Computed properties of Eu3Pd4In4 (I-43m)

This crystal was modelled from Eu3Ni4In4 (I-43m; itself made from Eu3Ni4Ga4 by substitution) by replacing Ni by Pd.

Structure relaxed by PBEsol in the program VASP. Relaxed separately: the machine-learned potential MACE-MPA-0.

Computing times, on virtual CPUs of a shared server
Method | k-points | One run
PBEsol (VASP) | 6×6×6 | 8.6 min on 16 CPUs
MACE-MPA-0 | n/a | under 1 s on 1 CPU
One run is the wall time to compute the 11-atom cell from scratch, at fixed geometry with those k-points, plus any analysis of its bands, orbitals and charges, which differs between methods.

The density of states is a broadened average over interpolated bands, and can be 20% or more from the value at the Fermi level itself. The orbitals' densities at the program's own Fermi level add up to more than the PBEsol density of states. Two such values in three are over 10% too low, and some by half. PBEsol: Without U the 4f levels lie too near the Fermi level. The spins were started parallel, and another order may lie lower. A review of the runs doubts the density of states, as the average over energy may be centred away from the program's own Fermi level.

The crystal is cubic (I-43m). Its primitive cell in fractional coordinates:
a, b, c = 7.002, 7.002, 7.002 Å; α, β, γ = 109.47°, 109.47°, 109.47°
Pd 0 0 0.2464
Pd 0.7536 0.7536 0.7536
Pd 0.2464 0 0
Pd 0 0.2464 0
In 0 0 0.6084
In 0.3916 0.3916 0.3916
In 0 0.6084 0
In 0.6084 0 0
Eu 0.5 0 0.5
Eu 0 0.5 0.5
Eu 0.5 0.5 0

Formation energy (eV/atom): PBEsol gives −0.579, MACE-MPA-0 gives −0.600
Spin moment per atom (μB): PBEsol gives 1.91
Volume per atom (Å³): PBEsol gives 24.02, MACE-MPA-0 gives 25.53
Bulk modulus (GPa): MACE-MPA-0 gives 63
Density of states within 0.4 eV of E_F (states/eV per atom): PBEsol gives 1.48

It has no band gap in PBEsol.

At 0 K, MACE-MPA-0 finds no imaginary vibration at the zone centre.